Relaxed structures: HfTa4VC4

In HfTa4VC4, one C atom in 16 (next to 2 Hf, 3 Ta and 1 V) was replaced by B, N or S. All runs used one cell of 40 atoms, in which the atoms and the lattice relaxed.

HfTa4VC4 (P2/m), relaxed in r2SCAN:
{"group": "P2/m", "cell": {"a": 5.422, "b": 3.134, "c": 7.632, "beta": 103.63}, "sites": [["C", "2m", 0.399, 0, 0.1737], ["C", "2n", 0.1139, 0.5, 0.8206], ["Hf", "1a", 0, 0, 0], ["Ta", "2m", 0.2239, 0, 0.6629], ["Ta", "2n", 0.2804, 0.5, 0.334], ["V", "1e", 0.5, 0.5, 0]]}

HfTa4VC4 (P2/m), relaxed in PBEsol:
{"group": "P2/m", "cell": {"a": 5.393, "b": 3.117, "c": 7.582, "beta": 103.65}, "sites": [["C", "2m", 0.3993, 0, 0.1726], ["C", "2n", 0.1149, 0.5, 0.8211], ["Hf", "1a", 0, 0, 0], ["Ta", "2m", 0.2239, 0, 0.6628], ["Ta", "2n", 0.2801, 0.5, 0.333], ["V", "1e", 0.5, 0.5, 0]]}

HfTa4VC4 (P2/m), relaxed in r2SCAN+D3(BJ)-ATM:
{"group": "P2/m", "cell": {"a": 5.409, "b": 3.127, "c": 7.617, "beta": 103.63}, "sites": [["C", "2m", 0.3991, 0, 0.1734], ["C", "2n", 0.114, 0.5, 0.8207], ["Hf", "1a", 0, 0, 0], ["Ta", "2m", 0.2236, 0, 0.6625], ["Ta", "2n", 0.2805, 0.5, 0.3342], ["V", "1e", 0.5, 0.5, 0]]}

HfTa4VC4 (P2/m), relaxed in HSE06:
{"group": "P2/m", "cell": {"a": 5.411, "b": 3.126, "c": 7.608, "beta": 103.6}, "sites": [["C", "2m", 0.3992, 0, 0.1724], ["C", "2n", 0.1145, 0.5, 0.8208], ["Hf", "1a", 0, 0, 0], ["Ta", "2m", 0.2249, 0, 0.6638], ["Ta", "2n", 0.2795, 0.5, 0.3326], ["V", "1e", 0.5, 0.5, 0]]}

HfTa4VC4 (P2/m), relaxed in HISS:
{"group": "P2/m", "cell": {"a": 5.389, "b": 3.116, "c": 7.596, "beta": 103.56}, "sites": [["C", "2m", 0.3996, 0, 0.172], ["C", "2n", 0.1136, 0.5, 0.8205], ["Hf", "1a", 0, 0, 0], ["Ta", "2m", 0.2244, 0, 0.664], ["Ta", "2n", 0.2799, 0.5, 0.333], ["V", "1e", 0.5, 0.5, 0]]}

B substituting for C (next to 2 Hf, 3 Ta and 1 V) in HfTa4VC4 (P2/m), 1 in 16, relaxed in r2SCAN:
40
Lattice="3.6251 0 7.4283 -5.428 6.283 -0.0048 -5.428 -6.283 -0.0048" pbc="T T T"
Hf -5.429 -3.144 -0.005
V -8.139 -1.571 -0.002
V -2.711 -1.571 0.002
Hf -0.001 0.002 0
C -3.579 -3.136 1.291
C -6.371 -1.581 1.327
C -0.943 -1.561 1.332
C -9.007 -0.006 1.286
C -3.572 -0.001 1.287
B -6.393 1.571 1.321
C -0.937 1.571 1.332
C -3.572 3.142 1.287
Ta -4.504 -4.712 2.472
Ta -1.842 -3.111 2.518
Ta -4.521 -1.561 2.472
Ta -7.27 -0.03 2.513
Ta -1.824 0.007 2.499
Ta -4.496 1.571 2.481
Ta -1.824 3.134 2.499
Ta -4.521 4.703 2.472
Ta -2.722 -4.712 4.945
Ta -5.402 -3.14 4.914
Ta -2.721 -1.571 4.941
Ta -5.402 0.001 4.924
Ta 0.026 -0.001 4.919
Ta -5.402 3.141 4.924
Ta -2.721 4.712 4.941
Ta -2.716 1.571 4.956
C -3.654 -3.142 6.13
C -6.29 -1.571 6.085
C -0.862 -1.57 6.09
C -3.652 -0.005 6.13
C 1.774 0.001 6.135
C -6.29 1.571 6.085
C -0.854 1.571 6.087
C -3.652 3.146 6.13
Hf -1.789 -0.017 7.41
V -4.524 1.571 7.419
V 0.91 1.571 7.42
Hf -1.789 3.158 7.41

B substituting for C (next to 2 Hf, 3 Ta and 1 V) in HfTa4VC4 (P2/m), 1 in 16, relaxed in PBEsol:
40
Lattice="3.6061 0 7.3798 -5.3994 6.2469 -0.0048 -5.3994 -6.2469 -0.0048" pbc="T T T"
Hf -5.401 -3.125 -0.006
V -8.095 -1.561 -0.003
V -2.696 -1.563 0.002
Hf -0.002 0.002 -0.001
C -3.557 -3.118 1.274
C -6.342 -1.57 1.314
C -0.943 -1.554 1.319
C -8.956 -0.006 1.269
C -3.55 0 1.271
B -6.36 1.562 1.31
C -0.936 1.562 1.318
C -3.55 3.123 1.271
Ta -4.479 -4.685 2.447
Ta -4.496 -1.552 2.448
Ta -4.496 4.676 2.448
Ta -1.832 -3.092 2.504
Ta -7.231 -0.031 2.499
Ta -1.812 0.007 2.483
Ta -4.468 1.562 2.462
Ta -1.812 3.116 2.483
Ta -2.708 -4.685 4.92
Ta -5.375 -3.123 4.882
Ta -2.709 -1.561 4.916
Ta -5.375 0 4.89
Ta 0.025 -0.001 4.887
Ta -2.703 1.562 4.931
Ta -5.375 3.123 4.89
Ta -2.709 4.684 4.916
C -6.252 -1.562 6.049
C -6.253 1.562 6.05
C -3.638 -3.124 6.098
C -0.853 -1.561 6.054
C -3.637 -0.004 6.1
C 1.761 0 6.102
C -0.845 1.562 6.053
C -3.637 3.127 6.1
Hf -1.778 -0.018 7.361
V -4.508 1.562 7.361
V 0.905 1.562 7.374
Hf -1.778 3.141 7.361

B substituting for C (next to 2 Hf, 3 Ta and 1 V) in HfTa4VC4 (P2/m), 1 in 16, relaxed in r2SCAN+D3(BJ)-ATM:
40
Lattice="3.6168 0 7.4124 -5.4152 6.2691 -0.0049 -5.4152 -6.2691 -0.0049" pbc="T T T"
Hf -5.417 -3.137 -0.005
V -8.119 -1.567 -0.003
V -2.704 -1.567 0.002
Hf -0.001 0.002 0
C -3.57 -3.129 1.286
C -6.357 -1.577 1.323
C -0.942 -1.558 1.328
C -8.985 -0.006 1.282
C -3.562 -0.001 1.282
B -6.378 1.567 1.318
C -0.936 1.567 1.328
C -3.562 3.135 1.282
Ta -4.493 -4.702 2.468
Ta -1.836 -3.105 2.515
Ta -4.51 -1.558 2.468
Ta -7.252 -0.03 2.51
Ta -1.818 0.007 2.496
Ta -4.485 1.567 2.476
Ta -1.818 3.127 2.496
Ta -4.51 4.693 2.468
Ta -2.716 -4.702 4.933
Ta -5.391 -3.134 4.901
Ta -2.715 -1.567 4.929
Ta -5.39 0.001 4.91
Ta 0.025 -0.001 4.906
Ta -2.71 1.567 4.943
Ta -5.39 3.134 4.91
Ta -2.715 4.702 4.929
C -3.646 -3.135 6.118
C -6.274 -1.568 6.073
C -0.859 -1.567 6.078
C -3.645 -0.005 6.119
C 1.769 0.001 6.123
C -6.274 1.567 6.073
C -0.851 1.567 6.075
C -3.645 3.139 6.119
Hf -1.784 -0.016 7.394
V -4.513 1.567 7.403
V 0.908 1.567 7.404
Hf -1.784 3.151 7.394

B substituting for C (next to 2 Hf, 3 Ta and 1 V) in HfTa4VC4 (P2/m), 1 in 16, relaxed in HSE06:
40
Lattice="3.6167 0 7.4057 -5.4155 6.2676 -0.0047 -5.4155 -6.2676 -0.0047" pbc="T T T"
Hf -5.417 -3.136 -0.005
V -8.12 -1.568 -0.001
V -2.704 -1.566 0.003
Hf -0.001 0.002 0
C -3.566 -3.128 1.277
C -6.36 -1.577 1.322
C -0.944 -1.557 1.327
C -8.981 -0.006 1.273
C -3.559 -0.001 1.273
B -6.383 1.567 1.312
C -0.938 1.567 1.327
C -3.559 3.134 1.273
Ta -4.494 -4.701 2.455
Ta -1.839 -3.103 2.505
Ta -4.512 -1.557 2.456
Ta -7.255 -0.031 2.501
Ta -1.821 0.007 2.485
Ta -4.485 1.567 2.464
Ta -1.821 3.127 2.485
Ta -4.512 4.691 2.456
Ta -2.716 -4.701 4.939
Ta -5.389 -3.133 4.905
Ta -2.714 -1.568 4.935
Ta -5.388 0 4.914
Ta 0.027 -0.001 4.91
Ta -5.388 3.133 4.914
Ta -2.714 4.701 4.935
Ta -2.709 1.567 4.951
C -3.651 -3.135 6.121
C -6.273 -1.567 6.068
C -0.858 -1.567 6.073
C -3.648 -0.004 6.122
C 1.765 0.001 6.126
C -6.271 1.567 6.07
C -0.849 1.567 6.071
C -3.648 3.138 6.122
Hf -1.784 -0.018 7.387
V -4.515 1.567 7.396
V 0.907 1.567 7.397
Hf -1.784 3.152 7.387

B substituting for C (next to 2 Hf, 3 Ta and 1 V) in HfTa4VC4 (P2/m), 1 in 16, relaxed in HISS:
40
Lattice="3.6001 0 7.396 -5.3924 6.2469 -0.0038 -5.3924 -6.2469 -0.0038" pbc="T T T"
Hf -5.394 -3.126 -0.004
V -8.086 -1.565 0
V -2.694 -1.559 0.004
Hf -0.001 0.002 0
V -8.093 1.562 -0.001
C -3.548 -3.119 1.275
C -6.329 -1.573 1.324
C -0.937 -1.551 1.327
C -8.941 -0.004 1.271
C -3.541 -0.002 1.269
B -6.358 1.562 1.308
C -0.93 1.562 1.329
C -3.541 3.125 1.269
Ta -4.473 -4.685 2.457
Ta -1.828 -3.093 2.501
Ta -4.492 -1.553 2.456
Ta -7.221 -0.031 2.497
Ta -1.812 0.007 2.48
Ta -4.466 1.562 2.46
Ta -1.812 3.116 2.48
Ta -4.492 4.676 2.456
Ta -2.708 -4.685 4.931
Ta -5.37 -3.122 4.902
Ta -2.705 -1.563 4.928
Ta -5.368 0 4.911
Ta 0.022 -0.001 4.906
Ta -2.7 1.562 4.942
Ta -5.368 3.123 4.911
Ta -2.705 4.686 4.928
C -3.638 -3.124 6.117
C -6.251 -1.561 6.059
C -0.859 -1.563 6.063
C -3.635 -0.004 6.116
C 1.754 0.001 6.12
C -6.246 1.562 6.063
C -0.851 1.562 6.06
C -3.635 3.127 6.116
Hf -1.777 -0.019 7.378
V 0.901 1.562 7.385
Hf -1.777 3.142 7.378

N substituting for C (next to 2 Hf, 3 Ta and 1 V) in HfTa4VC4 (P2/m), 1 in 16, relaxed in r2SCAN:
40
Lattice="3.6195 0 7.4251 -5.4161 6.2533 -0.0065 -5.4161 -6.2533 -0.0065" pbc="T T T"
Hf -5.418 -3.122 -0.006
V -8.12 -1.561 0.005
V -2.704 -1.565 0.012
Hf -5.42 0.008 0.002
V -2.713 1.563 0
Hf -5.42 3.119 0.002
Hf -5.418 6.248 -0.006
C -3.562 -3.13 1.278
C -6.354 -1.553 1.321
C -0.938 -1.574 1.327
C -8.978 0.003 1.272
C -3.566 0 1.284
N -6.331 1.563 1.324
C -0.938 1.563 1.328
C -3.566 3.127 1.284
Ta -4.493 -4.69 2.47
Ta -1.807 -3.137 2.505
Ta -4.491 -1.566 2.473
Ta -7.223 0.011 2.498
Ta -1.812 -0.006 2.503
Ta -4.466 1.563 2.502
Ta -1.812 3.132 2.503
Ta -4.491 4.692 2.473
Ta -2.708 -4.69 4.942
Ta -5.397 -3.129 4.915
Ta -2.724 -1.561 4.935
Ta -5.404 -0.007 4.901
Ta 0.019 0.002 4.921
Ta -2.721 1.563 4.93
Ta -5.404 3.134 4.901
Ta -2.724 4.688 4.935
C -3.647 -3.125 6.13
C -6.278 -1.569 6.085
C -0.862 -1.558 6.091
C -3.651 0.008 6.131
C 1.769 -0.001 6.137
C -6.274 1.563 6.084
C -0.858 1.563 6.098
C -3.651 3.118 6.131
V -4.553 1.563 7.344

N substituting for C (next to 2 Hf, 3 Ta and 1 V) in HfTa4VC4 (P2/m), 1 in 16, relaxed in PBEsol:
40
Lattice="3.5984 0 7.375 -5.3865 6.2211 -0.0054 -5.3865 -6.2211 -0.0054" pbc="T T T"
Hf -5.387 -3.106 -0.005
V -8.078 -1.555 0
V -2.692 -1.555 0.005
Hf -5.391 0.009 0.004
V -2.696 1.555 -0.001
Hf -5.391 3.102 0.004
Hf -5.387 6.217 -0.005
C -3.54 -3.114 1.263
C -0.938 -1.564 1.316
C -6.324 -1.547 1.31
C -8.927 0.004 1.258
C -3.543 0 1.268
N -6.306 1.555 1.315
C -0.938 1.555 1.316
C -3.543 3.111 1.268
Ta -4.47 -4.666 2.449
Ta -1.798 -3.121 2.486
Ta -4.466 -1.559 2.45
Ta -7.184 0.011 2.481
Ta -1.803 -0.006 2.486
Ta -4.448 1.555 2.473
Ta -1.803 3.116 2.486
Ta -4.466 4.669 2.45
Ta -2.697 -4.666 4.915
Ta -5.369 -3.113 4.882
Ta -2.708 -1.554 4.911
Ta -5.375 -0.006 4.871
Ta 0.017 0.002 4.887
Ta -2.708 1.555 4.906
Ta -5.375 3.116 4.871
Ta -2.708 4.665 4.911
C -6.239 -1.56 6.049
C -6.235 1.555 6.049
C -3.633 -3.11 6.098
C -0.853 -1.551 6.055
C -3.636 0.005 6.098
C 1.754 -0.001 6.103
C -0.851 1.555 6.058
C -3.636 3.105 6.098
V -4.517 1.555 7.319

N substituting for C (next to 2 Hf, 3 Ta and 1 V) in HfTa4VC4 (P2/m), 1 in 16, relaxed in r2SCAN+D3(BJ)-ATM:
40
Lattice="3.6114 0 7.4113 -5.4029 6.2396 -0.007 -5.4029 -6.2396 -0.007" pbc="T T T"
Hf -5.405 -3.115 -0.007
V -8.101 -1.558 0.004
V -2.698 -1.561 0.011
Hf -5.407 0.008 0.002
V -2.706 1.56 0
Hf -5.407 3.112 0.002
Hf -5.405 6.234 -0.007
C -3.553 -3.123 1.274
C -0.937 -1.57 1.324
C -6.34 -1.549 1.317
C -8.956 0.003 1.267
C -3.557 0 1.28
N -6.317 1.56 1.32
C -0.937 1.56 1.324
C -3.557 3.12 1.28
Ta -4.482 -4.68 2.466
Ta -1.803 -3.13 2.502
Ta -4.48 -1.562 2.47
Ta -7.206 0.01 2.495
Ta -1.808 -0.006 2.5
Ta -4.457 1.56 2.498
Ta -1.808 3.125 2.5
Ta -4.48 4.682 2.47
Ta -2.701 -4.68 4.931
Ta -5.383 -3.122 4.902
Ta -2.716 -1.558 4.924
Ta -5.39 -0.007 4.889
Ta 0.02 0.002 4.909
Ta -2.713 1.56 4.919
Ta -5.39 3.127 4.889
Ta -2.716 4.678 4.924
C -3.639 -3.119 6.12
C -6.261 -1.565 6.074
C -0.858 -1.554 6.081
C -3.642 0.008 6.121
C 1.764 -0.001 6.127
C -6.256 1.56 6.073
C -0.855 1.56 6.087
C -3.642 3.112 6.121
V -4.54 1.56 7.332

N substituting for C (next to 2 Hf, 3 Ta and 1 V) in HfTa4VC4 (P2/m), 1 in 16, relaxed in HSE06:
40
Lattice="3.6127 0 7.408 -5.4035 6.2353 -0.0077 -5.4035 -6.2353 -0.0077" pbc="T T T"
Hf -5.405 -3.112 -0.008
V -8.098 -1.557 0.016
V -2.694 -1.561 0.024
Hf -5.408 0.01 0.002
Hf -5.408 3.108 0.002
Hf -5.405 6.23 -0.008
C -3.549 -3.117 1.264
C -0.938 -1.57 1.323
C -6.342 -1.548 1.315
C -8.952 0 1.256
C -3.551 -0.002 1.27
N -6.317 1.559 1.324
C -0.937 1.559 1.323
C -3.551 3.12 1.27
Ta -4.478 -4.676 2.45
Ta -1.802 -3.131 2.493
Ta -4.482 -1.559 2.457
Ta -7.205 0.013 2.485
Ta -1.806 -0.005 2.49
Ta -4.447 1.559 2.49
Ta -1.806 3.123 2.49
Ta -4.482 4.677 2.457
Ta -2.698 -4.676 4.939
Ta -5.382 -3.118 4.908
Ta -2.721 -1.555 4.931
Ta -5.392 -0.007 4.894
Ta 0.021 0 4.916
Ta -2.712 1.559 4.925
Ta -5.392 3.125 4.894
Ta -2.721 4.673 4.931
C -3.643 -3.118 6.125
C -6.261 -1.565 6.069
C -0.858 -1.552 6.076
C -3.647 0.011 6.125
C 1.76 0 6.133
C -6.26 1.559 6.067
C -0.85 1.559 6.084
C -3.647 3.106 6.125
V -4.545 1.559 7.306
V 0.903 1.559 7.401

N substituting for C (next to 2 Hf, 3 Ta and 1 V) in HfTa4VC4 (P2/m), 1 in 16, relaxed in HISS:
40
Lattice="3.603 0 7.3989 -5.3846 6.2129 -0.0098 -5.3846 -6.2129 -0.0098" pbc="T T T"
Hf -5.386 -3.101 -0.01
V -8.066 -1.55 0.026
V -2.682 -1.556 0.036
Hf -5.388 0.009 -0.001
Hf -5.388 3.097 -0.001
Hf -5.386 6.207 -0.01
C -8.918 -0.003 1.249
C -3.534 -3.103 1.259
C -0.931 -1.566 1.323
C -6.316 -1.541 1.313
C -3.538 -0.004 1.265
N -6.288 1.553 1.321
C -0.931 1.553 1.32
C -3.538 3.11 1.265
Ta -4.459 -4.66 2.443
Ta -1.794 -3.119 2.489
Ta -4.468 -1.552 2.456
Ta -7.179 0.013 2.479
Ta -1.798 -0.005 2.485
Ta -4.426 1.553 2.488
Ta -1.798 3.112 2.485
Ta -4.468 4.658 2.456
Ta -2.686 -4.66 4.928
Ta -5.363 -3.105 4.9
Ta -2.713 -1.549 4.922
Ta -5.372 -0.006 4.888
Ta 0.022 -0.001 4.91
Ta -2.698 1.553 4.912
Ta -5.372 3.112 4.888
Ta -2.713 4.656 4.922
C -6.248 1.553 6.049
C -3.63 -3.108 6.117
C -6.241 -1.56 6.056
C -0.856 -1.546 6.066
C -3.631 0.013 6.117
C 1.755 0.002 6.127
C -0.846 1.553 6.075
C -3.631 3.094 6.117
V -4.532 1.553 7.275
V 0.902 1.553 7.384

S substituting for C (next to 2 Hf, 3 Ta and 1 V) in HfTa4VC4 (P2/m), 1 in 16, relaxed in r2SCAN:
40
Lattice="3.6351 0 7.4948 -5.4356 6.3043 -0.0084 -5.4356 -6.3043 -0.0084" pbc="T T T"
Hf -5.435 -3.152 -0.009
V -8.135 -1.582 0.035
V -2.699 -1.571 0.043
Hf -5.435 6.304 -0.009
C -3.587 -3.136 1.302
C -6.378 -1.585 1.326
C -0.943 -1.567 1.334
C -9.023 -0.016 1.294
C -3.572 -0.005 1.292
C -0.918 1.576 1.33
C -3.572 3.157 1.292
S -6.464 1.576 1.351
Ta -4.494 -4.728 2.469
Ta -4.529 -1.564 2.487
Ta -1.807 0.019 2.512
Ta -1.807 3.133 2.512
Ta -4.529 4.716 2.487
Ta -1.887 -3.003 2.647
Ta -7.322 -0.149 2.638
Ta -4.385 1.576 2.573
Ta -5.399 -3.153 4.945
Ta -5.418 -0.012 4.949
Ta -5.418 3.164 4.949
Ta -2.715 -4.728 5.01
Ta -2.747 -1.563 4.991
Ta 0.036 0.001 4.953
Ta -2.705 1.576 4.978
Ta -2.747 4.715 4.991
C -6.289 -1.573 6.122
C -0.854 -1.579 6.131
C -6.313 1.576 6.123
C -0.835 1.576 6.148
C -3.656 -3.152 6.184
C -3.661 0.015 6.184
C 1.779 0 6.193
C -3.661 3.137 6.184
V -4.613 1.576 7.267
Hf -1.749 -0.059 7.441
Hf -1.749 3.211 7.441
V 0.909 1.576 7.471

S substituting for C (next to 2 Hf, 3 Ta and 1 V) in HfTa4VC4 (P2/m), 1 in 16, relaxed in PBEsol:
40
Lattice="3.6155 0 7.4411 -5.4059 6.2697 -0.0085 -5.4059 -6.2697 -0.0085" pbc="T T T"
V -8.094 -1.572 0.017
V -2.688 -1.562 0.026
C -3.561 -3.123 1.282
C -6.348 -1.576 1.311
C -0.942 -1.559 1.32
C -8.967 -0.012 1.273
C -3.546 -0.003 1.275
S -6.433 1.567 1.348
C -0.919 1.567 1.314
C -3.546 3.138 1.275
Ta -4.472 -4.702 2.447
Ta -4.5 -1.556 2.458
Ta -1.795 0.018 2.493
Ta -4.362 1.567 2.546
Ta -1.795 3.117 2.493
Ta -4.5 4.691 2.458
Ta -1.877 -2.984 2.627
Ta -7.282 -0.151 2.618
Ta -5.371 -3.136 4.908
Ta -5.387 -0.01 4.913
Ta 0.035 0.001 4.917
Ta -5.387 3.145 4.913
Ta -2.704 -4.702 4.979
Ta -2.728 -1.554 4.962
Ta -2.694 1.567 4.955
Ta -2.728 4.689 4.962
C -3.641 -3.133 6.147
C -6.248 -1.564 6.082
C -0.842 -1.571 6.09
C -3.645 0.011 6.148
C -6.274 1.567 6.081
C -0.827 1.567 6.106
C -3.645 3.123 6.148
C 1.765 -0.002 6.156
V -4.589 1.567 7.244
Hf -1.789 -3.134 7.43
Hf -1.744 -0.054 7.392
Hf -7.195 0 7.422
V 0.908 1.567 7.423
Hf -1.744 3.189 7.392

S substituting for C (next to 2 Hf, 3 Ta and 1 V) in HfTa4VC4 (P2/m), 1 in 16, relaxed in r2SCAN+D3(BJ)-ATM:
40
Lattice="3.6266 0 7.4792 -5.4226 6.2895 -0.0085 -5.4226 -6.2895 -0.0085" pbc="T T T"
Hf -5.422 -3.144 -0.009
V -8.116 -1.578 0.032
V -2.693 -1.567 0.041
Hf -5.422 6.289 -0.009
C -3.578 -3.129 1.296
C -6.364 -1.581 1.322
C -0.941 -1.564 1.33
C -9 -0.016 1.288
C -3.562 -0.004 1.288
S -6.449 1.572 1.348
C -0.918 1.572 1.326
C -3.562 3.149 1.288
Ta -4.484 -4.717 2.466
Ta -4.518 -1.56 2.482
Ta -1.802 0.018 2.51
Ta -1.802 3.126 2.51
Ta -4.518 4.705 2.482
Ta -1.882 -2.997 2.642
Ta -7.305 -0.147 2.634
Ta -4.376 1.572 2.568
Ta -5.386 -3.146 4.931
Ta -5.404 -0.012 4.937
Ta 0.036 0.001 4.939
Ta -5.404 3.156 4.937
Ta -2.708 -4.717 4.997
Ta -2.739 -1.559 4.979
Ta -2.699 1.572 4.968
Ta -2.739 4.704 4.979
C -6.273 -1.569 6.111
C -0.85 -1.576 6.119
C -6.298 1.572 6.112
C -0.832 1.572 6.136
C -3.648 -3.144 6.173
C -3.653 0.014 6.173
C 1.774 0 6.181
C -3.653 3.13 6.173
V -4.603 1.572 7.257
Hf -1.745 -0.059 7.426
Hf -1.745 3.203 7.426
V 0.908 1.572 7.456

S substituting for C (next to 2 Hf, 3 Ta and 1 V) in HfTa4VC4 (P2/m), 1 in 16, relaxed in HSE06:
40
Lattice="3.6275 0 7.487 -5.4176 6.2844 -0.0116 -5.4176 -6.2844 -0.0116" pbc="T T T"
Hf -5.415 -3.141 -0.011
V -8.102 -1.579 0.046
Hf -10.832 -0.001 -0.023
V -2.685 -1.564 0.057
C -3.565 -3.123 1.288
C -6.359 -1.58 1.318
C -0.942 -1.563 1.33
C -8.983 -0.019 1.277
C -3.554 -0.007 1.278
S -6.463 1.571 1.338
C -0.915 1.571 1.327
C -3.554 3.149 1.278
Ta -4.469 -4.713 2.448
Ta -4.518 -1.556 2.472
Ta -1.801 0.02 2.502
Ta -1.801 3.122 2.502
Ta -4.518 4.698 2.472
Ta -1.877 -2.991 2.644
Ta -7.295 -0.151 2.633
Ta -4.372 1.571 2.556
Ta -5.376 -3.14 4.942
Ta -5.397 -0.01 4.944
Ta -5.397 3.152 4.944
Ta -2.697 -4.713 5.013
Ta -2.739 -1.558 4.992
Ta 0.042 -0.003 4.954
Ta -2.687 1.571 4.974
Ta -2.739 4.7 4.992
C -6.263 -1.57 6.111
C -0.846 -1.573 6.122
C -6.291 1.571 6.112
C -0.823 1.571 6.142
C -3.646 -3.144 6.186
C -3.648 0.018 6.182
C 1.771 0.002 6.198
C -3.648 3.124 6.182
V -4.596 1.571 7.226
Hf -1.74 -0.057 7.433
Hf -1.74 3.199 7.433
V 0.904 1.571 7.451

S substituting for C (next to 2 Hf, 3 Ta and 1 V) in HfTa4VC4 (P2/m), 1 in 16, relaxed in HISS:
40
Lattice="3.6154 0 7.4784 -5.3974 6.2625 -0.0126 -5.3974 -6.2625 -0.0126" pbc="T T T"
Hf -5.396 -3.13 -0.011
Hf -5.396 6.261 -0.011
V -8.071 -1.574 0.056
V -2.674 -1.557 0.068
C -3.552 -3.111 1.286
C -6.333 -1.573 1.317
C -0.936 -1.558 1.33
C -8.95 -0.02 1.274
C -3.541 -0.008 1.275
S -6.442 1.566 1.325
C -0.91 1.566 1.326
C -3.541 3.139 1.275
Ta -4.452 -4.697 2.443
Ta -4.506 -1.55 2.472
Ta -1.797 0.019 2.499
Ta -1.797 3.112 2.499
Ta -4.506 4.681 2.472
Ta -1.87 -2.983 2.638
Ta -7.268 -0.148 2.626
Ta -4.357 1.566 2.551
Ta -5.352 -3.128 4.937
Ta -5.373 -0.007 4.941
Ta 0.045 -0.003 4.95
Ta -5.373 3.138 4.941
Ta -2.681 -4.697 5.003
Ta -2.727 -1.551 4.985
Ta -2.669 1.566 4.963
Ta -2.727 4.682 4.985
C -6.241 -1.565 6.101
C -0.843 -1.567 6.113
C -6.275 1.566 6.102
C -0.82 1.566 6.135
C -3.632 -3.135 6.179
C -3.629 0.018 6.174
C 1.765 0.004 6.192
C -3.629 3.113 6.174
V -4.581 1.566 7.198
Hf -1.727 -0.058 7.422
V 0.902 1.566 7.435
Hf -1.727 3.19 7.422
